Relaxed structures: Sn3Sb4

The crystal structure of Sn3Sb4 at 3 GPa was changed from P63/m to I-43d, P63 or Fd-3m. The composition was held, and the atoms and the lattice relaxed at 3 GPa within each structure's symmetry.

Sn3Sb4 (P63/m), at 3 GPa, relaxed in PBEsol:
{"group": "P6_3/m", "cell": {"a": 8.721, "c": 5.344}, "sites": [["Sb", "2d", "1/3", "2/3", 0.75], ["Sb", "6h", 0.0972, 0.4709, 0.25], ["Sn", "6h", 0.0546, 0.246, 0.75]]}

Sn3Sb4 (I-43d), at 3 GPa, relaxed in PBEsol:
{"group": "I-43d", "cell": {"a": 8.984}, "sites": [["Sb", "16c", 0.0714, 0.0714, 0.0714], ["Sn", "12a", 0, 0.25, 0.375]]}

Sn3Sb4 (Fd-3m), at 3 GPa, relaxed in PBEsol:
{"group": "Fd-3m", "origin": 2, "cell": {"a": 12.075}, "sites": [["Sb", "32e", 0.0078, 0.0078, 0.2422], ["Sn", "8b", 0.125, 0.125, 0.625], ["Sn", "16c", 0, 0, 0]]}
